Relaxed structures: RhPt5

Biaxial strain was applied to RhPt5 in the (010) plane. Positive strain is tensile. The atoms and the rest of the lattice relaxed, so that the only stress is the imposed one.

RhPt5 (Cmmm), relaxed in HSE06:
{"group": "Cmmm", "cell": {"a": 3.887, "b": 11.775, "c": 3.897}, "sites": [["Pt", "2c", 0, 0.5, 0.5], ["Pt", "4i", 0, 0.3349, 0], ["Pt", "4j", 0, 0.164, 0.5], ["Rh", "2a", 0, 0, 0]]}

RhPt5 (Cmmm), -3% biaxial strain in the (010) plane, relaxed in r2SCAN:
{"group": "Cmmm", "cell": {"a": 3.796, "b": 12.226, "c": 3.801}, "sites": [["Pt", "2c", 0, 0.5, 0.5], ["Pt", "4i", 0, 0.3348, 0], ["Pt", "4j", 0, 0.1645, 0.5], ["Rh", "2a", 0, 0, 0]]}

RhPt5 (Cmmm), -3% biaxial strain in the (010) plane, relaxed in PBEsol:
{"group": "Cmmm", "cell": {"a": 3.777, "b": 12.141, "c": 3.778}, "sites": [["Pt", "2c", 0, 0.5, 0.5], ["Pt", "4i", 0, 0.3348, 0], ["Pt", "4j", 0, 0.1648, 0.5], ["Rh", "2a", 0, 0, 0]]}

RhPt5 (Cmmm), -3% biaxial strain in the (010) plane, relaxed in HSE06:
{"group": "Cmmm", "cell": {"a": 3.772, "b": 12.233, "c": 3.78}, "sites": [["Pt", "2c", 0, 0.5, 0.5], ["Pt", "4i", 0, 0.3336, 0], ["Pt", "4j", 0, 0.1627, 0.5], ["Rh", "2a", 0, 0, 0]]}

RhPt5 (Cmmm), -1.5% biaxial strain in the (010) plane, relaxed in r2SCAN:
{"group": "Cmmm", "cell": {"a": 3.855, "b": 11.99, "c": 3.86}, "sites": [["Pt", "2c", 0, 0.5, 0.5], ["Pt", "4i", 0, 0.3349, 0], ["Pt", "4j", 0, 0.1648, 0.5], ["Rh", "2a", 0, 0, 0]]}

RhPt5 (Cmmm), -1.5% biaxial strain in the (010) plane, relaxed in PBEsol:
{"group": "Cmmm", "cell": {"a": 3.835, "b": 11.913, "c": 3.837}, "sites": [["Pt", "2c", 0, 0.5, 0.5], ["Pt", "4i", 0, 0.3348, 0], ["Pt", "4j", 0, 0.1649, 0.5], ["Rh", "2a", 0, 0, 0]]}

RhPt5 (Cmmm), -1.5% biaxial strain in the (010) plane, relaxed in HSE06:
{"group": "Cmmm", "cell": {"a": 3.831, "b": 12.0, "c": 3.838}, "sites": [["Pt", "2c", 0, 0.5, 0.5], ["Pt", "4i", 0, 0.3342, 0], ["Pt", "4j", 0, 0.1634, 0.5], ["Rh", "2a", 0, 0, 0]]}

RhPt5 (Cmmm), +1.5% biaxial strain in the (010) plane, relaxed in r2SCAN:
{"group": "Cmmm", "cell": {"a": 3.972, "b": 11.529, "c": 3.978}, "sites": [["Pt", "2c", 0, 0.5, 0.5], ["Pt", "4i", 0, 0.3349, 0], ["Pt", "4j", 0, 0.1651, 0.5], ["Rh", "2a", 0, 0, 0]]}

RhPt5 (Cmmm), +1.5% biaxial strain in the (010) plane, relaxed in PBEsol:
{"group": "Cmmm", "cell": {"a": 3.952, "b": 11.471, "c": 3.954}, "sites": [["Pt", "2c", 0, 0.5, 0.5], ["Pt", "4i", 0, 0.3348, 0], ["Pt", "4j", 0, 0.1651, 0.5], ["Rh", "2a", 0, 0, 0]]}

RhPt5 (Cmmm), +1.5% biaxial strain in the (010) plane, relaxed in HSE06:
{"group": "Cmmm", "cell": {"a": 3.947, "b": 11.525, "c": 3.955}, "sites": [["Pt", "2c", 0, 0.5, 0.5], ["Pt", "4i", 0, 0.3353, 0], ["Pt", "4j", 0, 0.1646, 0.5], ["Rh", "2a", 0, 0, 0]]}

RhPt5 (Cmmm), +3% biaxial strain in the (010) plane, relaxed in r2SCAN:
{"group": "Cmmm", "cell": {"a": 4.031, "b": 11.285, "c": 4.037}, "sites": [["Pt", "2c", 0, 0.5, 0.5], ["Pt", "4i", 0, 0.3349, 0], ["Pt", "4j", 0, 0.1653, 0.5], ["Rh", "2a", 0, 0, 0]]}

RhPt5 (Cmmm), +3% biaxial strain in the (010) plane, relaxed in PBEsol:
{"group": "Cmmm", "cell": {"a": 4.01, "b": 11.237, "c": 4.012}, "sites": [["Pt", "2c", 0, 0.5, 0.5], ["Pt", "4i", 0, 0.3347, 0], ["Pt", "4j", 0, 0.1653, 0.5], ["Rh", "2a", 0, 0, 0]]}

RhPt5 (Cmmm), +3% biaxial strain in the (010) plane, relaxed in HSE06:
{"group": "Cmmm", "cell": {"a": 4.006, "b": 11.219, "c": 4.014}, "sites": [["Pt", "2c", 0, 0.5, 0.5], ["Pt", "4i", 0, 0.3354, 0], ["Pt", "4j", 0, 0.1651, 0.5], ["Rh", "2a", 0, 0, 0]]}

RhPt5 (Cmmm), +3% biaxial strain in the (010) plane, other dimensions held, relaxed in r2SCAN:
{"group": "Cmmm", "cell": {"a": 4.031, "b": 11.76, "c": 4.037}, "sites": [["Pt", "2c", 0, 0.5, 0.5], ["Pt", "4i", 0, 0.3351, 0], ["Pt", "4j", 0, 0.1649, 0.5], ["Rh", "2a", 0, 0, 0]]}

RhPt5 (Cmmm), +3% biaxial strain in the (010) plane, other dimensions held, relaxed in PBEsol:
{"group": "Cmmm", "cell": {"a": 4.01, "b": 11.693, "c": 4.012}, "sites": [["Pt", "2c", 0, 0.5, 0.5], ["Pt", "4i", 0, 0.3349, 0], ["Pt", "4j", 0, 0.165, 0.5], ["Rh", "2a", 0, 0, 0]]}

RhPt5 (Cmmm), +3% biaxial strain in the (010) plane, other dimensions held, relaxed in HSE06:
{"group": "Cmmm", "cell": {"a": 4.006, "b": 11.77, "c": 4.014}, "sites": [["Pt", "2c", 0, 0.5, 0.5], ["Pt", "4i", 0, 0.3357, 0], ["Pt", "4j", 0, 0.1642, 0.5], ["Rh", "2a", 0, 0, 0]]}
